Relaxed structures: Mg2HfSiO6

In Mg2HfSiO6, one Hf atom in 4 was replaced by Ga or Sb. All runs used one cell of 40 atoms, in which the atoms and the lattice relaxed.

Ga substituting for Hf in Mg2HfSiO6 (R3), 1 in 4, spin-polarized, relaxed in PBEsol (VASP):
{"group": "R3", "cell": {"a": 10.044, "c": 13.507}, "sites": [["Ga", "3a", 0, 0, 0.1485], ["Hf", "9b", 0.0008, 0.5001, 0.1409], ["Mg", "3a", 0, 0, 0.3512], ["Mg", "3a", 0, 0, 0.638], ["Mg", "9b", 0.0033, 0.501, 0.6382], ["Mg", "9b", 0.1683, 0.8288, 0.6893], ["O", "9b", 0.0104, 0.3638, 0.7579], ["O", "9b", 0.0105, 0.8636, 0.7578], ["O", "9b", 0.0214, 0.8334, 0.0954], ["O", "9b", 0.0233, 0.1711, 0.2491], ["O", "9b", 0.0257, 0.6712, 0.2471], ["O", "9b", 0.144, 0.4716, 0.2462], ["O", "9b", 0.1624, 0.0232, 0.9124], ["O", "9b", 0.1739, 0.6993, 0.0908], ["Si", "3a", 0, 0, 0.8464], ["Si", "9b", 0.0061, 0.5026, 0.8468]]}

Sb substituting for Hf in Mg2HfSiO6 (R3), 1 in 4, spin-polarized, relaxed in PBEsol (VASP):
{"group": "R3", "cell": {"a": 10.131, "c": 13.488}, "sites": [["Hf", "9b", 0.1665, 0.8325, 0.4751], ["Mg", "3a", 0, 0, 0.3536], ["Mg", "3a", 0, 0, 0.6386], ["Mg", "9b", 0.0008, 0.5026, 0.6377], ["Mg", "9b", 0.0016, 0.4989, 0.3556], ["O", "9b", 0.0066, 0.3637, 0.7578], ["O", "9b", 0.0094, 0.8647, 0.7596], ["O", "9b", 0.0202, 0.812, 0.0932], ["O", "9b", 0.0256, 0.1708, 0.2448], ["O", "9b", 0.0298, 0.6705, 0.2486], ["O", "9b", 0.1439, 0.4725, 0.2476], ["O", "9b", 0.1623, 0.0223, 0.9145], ["O", "9b", 0.1772, 0.695, 0.092], ["Sb", "3a", 0, 0, 0.1387], ["Si", "3a", 0, 0, 0.8485], ["Si", "9b", 0.1677, 0.831, 0.1802]]}
